Relaxed structures: MoSi7C8

The amount of B in MoSi7C8 was varied, by putting it in place of one C atom (site 2 of 8) in cells of 48 and 16 atoms. In each cell the atoms and the lattice relaxed.

MoSi7C8 (P3m1), relaxed in PBEsol (VASP):
{"group": "P3m1", "cell": {"a": 3.085, "c": 20.636}, "sites": [["C", "1a", 0, 0, 0.22], ["C", "1a", 0, 0, 0.4641], ["C", "1a", 0, 0, 0.854], ["C", "1b", "1/3", "2/3", 0.0981], ["C", "1b", "1/3", "2/3", 0.5861], ["C", "1c", "2/3", "1/3", 0.3423], ["C", "1c", "2/3", "1/3", 0.7078], ["C", "1c", "2/3", "1/3", 0.9762], ["Mo", "1a", 0, 0, 0.7526], ["Si", "1a", 0, 0, 0.1281], ["Si", "1a", 0, 0, 0.3723], ["Si", "1b", "1/3", "2/3", 0.0062], ["Si", "1b", "1/3", "2/3", 0.4942], ["Si", "1c", "2/3", "1/3", 0.2502], ["Si", "1c", "2/3", "1/3", 0.616], ["Si", "1c", "2/3", "1/3", 0.8839]]}

MoSi7C8 (P3m1), relaxed in LDA (GPAW):
{"group": "P3m1", "cell": {"a": 3.069, "c": 20.52}, "sites": [["C", "1a", 0, 0, 0.2199], ["C", "1a", 0, 0, 0.4643], ["C", "1a", 0, 0, 0.8536], ["C", "1b", "1/3", "2/3", 0.0979], ["C", "1b", "1/3", "2/3", 0.5863], ["C", "1c", "2/3", "1/3", 0.3424], ["C", "1c", "2/3", "1/3", 0.7082], ["C", "1c", "2/3", "1/3", 0.9759], ["Mo", "1a", 0, 0, 0.7526], ["Si", "1a", 0, 0, 0.128], ["Si", "1a", 0, 0, 0.3724], ["Si", "1b", "1/3", "2/3", 0.006], ["Si", "1b", "1/3", "2/3", 0.4944], ["Si", "1c", "2/3", "1/3", 0.2502], ["Si", "1c", "2/3", "1/3", 0.6163], ["Si", "1c", "2/3", "1/3", 0.8836]]}

B substituting for C (site 2 of 8) in MoSi7C8 (P3m1), 4.17% B, relaxed in PBEsol (VASP):
48
Lattice="0 5.3591 -0.0001 -4.6411 -2.6795 0 0 -0.0002 20.7057" pbc="T T T"
Si -4.638 -0.888 0.1
Si -3.085 1.781 0.101
Si -1.55 4.46 0.101
C -4.638 -0.879 1.976
C -3.077 1.776 1.976
C -1.558 4.456 1.976
Si -3.091 -0.002 2.635
Si -4.638 2.678 2.599
Si -1.544 2.678 2.635
C -3.091 -0.002 4.541
B -4.638 2.678 4.533
C -1.544 2.678 4.541
Si -4.638 0.859 5.202
Si -1.573 0.908 5.202
Si -3.063 3.587 5.202
C -4.638 0.871 7.117
C -1.562 0.901 7.117
C -3.074 3.581 7.117
Si -3.091 -0.002 7.73
Si -4.638 2.678 7.69
Si -1.544 2.678 7.73
C -3.091 -0.002 9.635
C -4.638 2.678 9.613
C -1.544 2.678 9.635
Si -4.638 -0.898 10.233
Si -3.094 1.786 10.232
Si -1.542 4.465 10.232
C -4.638 -0.897 12.144
C -3.093 1.785 12.143
C -1.543 4.465 12.143
Si -4.638 0.891 12.746
Si -1.545 0.891 12.746
Si -3.09 3.571 12.746
C -4.638 0.899 14.652
C -1.553 0.887 14.652
C -3.083 3.567 14.652
Mo -4.638 -2.674 15.569
Mo -3.098 -0.006 15.571
Mo -1.538 2.674 15.571
C -3.091 -0.002 17.649
C -4.638 2.678 17.642
C -1.544 2.677 17.649
Si -4.638 0.893 18.28
Si -1.543 0.89 18.28
Si -3.092 3.57 18.28
C -4.638 0.895 20.168
C -1.541 0.889 20.168
C -3.095 3.568 20.168

B substituting for C (site 2 of 8) in MoSi7C8 (P3m1), 12.5% B, relaxed in PBEsol (VASP):
16
Lattice="3.0958 0 0 -1.5479 2.6811 0 0 0 21.0032" pbc="T T T"
Si 0 1.787 0.023
C 0 1.787 1.897
Si 0 0 2.548
B 0 0 4.551
Si 1.548 0.894 5.442
C 1.548 0.894 7.339
Si 0 0 7.948
C 0 0 9.848
Si 0 1.787 10.463
C 0 1.787 12.364
Si 1.548 0.894 12.975
C 1.548 0.894 14.874
Mo 0 0 15.791
C 0 0 17.867
Si 1.548 0.894 18.5
C 1.548 0.894 20.388

B substituting for C (site 2 of 8) in MoSi7C8 (P3m1), 12.5% B, relaxed in LDA (GPAW):
16
Lattice="3.0793 0 0 -1.5397 2.6668 0 0 0 20.8775" pbc="T T T"
Si 0 1.778 0.021
C 0 1.778 1.884
Si 0 0 2.534
B 0 0 4.524
Si 1.54 0.889 5.405
C 1.54 0.889 7.294
Si 0 0 7.9
C 0 0 9.791
Si 0 1.778 10.403
C 0 1.778 12.294
Si 1.54 0.889 12.903
C 1.54 0.889 14.794
Mo 0 0 15.695
C 0 0 17.752
Si 1.54 0.889 18.385
C 1.54 0.889 20.262
